Relaxed structures: Fe4N

In Fe4N, the spins of the Fe atoms were started parallel, alternating in sign from one plane of Fe to the next, or absent. The atoms, the lattice and the sizes of the moments relaxed in each state.

Fe4N (Pm-3m), spins ferromagnetic, relaxed in PBEsol (VASP):
{"group": "Pm-3m", "cell": {"a": 3.7}, "sites": [["Fe", "1a", 0, 0, 0], ["Fe", "3c", 0, 0.5, 0.5], ["N", "1b", 0.5, 0.5, 0.5]]}

Fe4N (Pm-3m), no spin, relaxed in PBEsol (VASP):
{"group": "Pm-3m", "cell": {"a": 3.627}, "sites": [["Fe", "1a", 0, 0, 0], ["Fe", "3c", 0, 0.5, 0.5], ["N", "1b", 0.5, 0.5, 0.5]]}
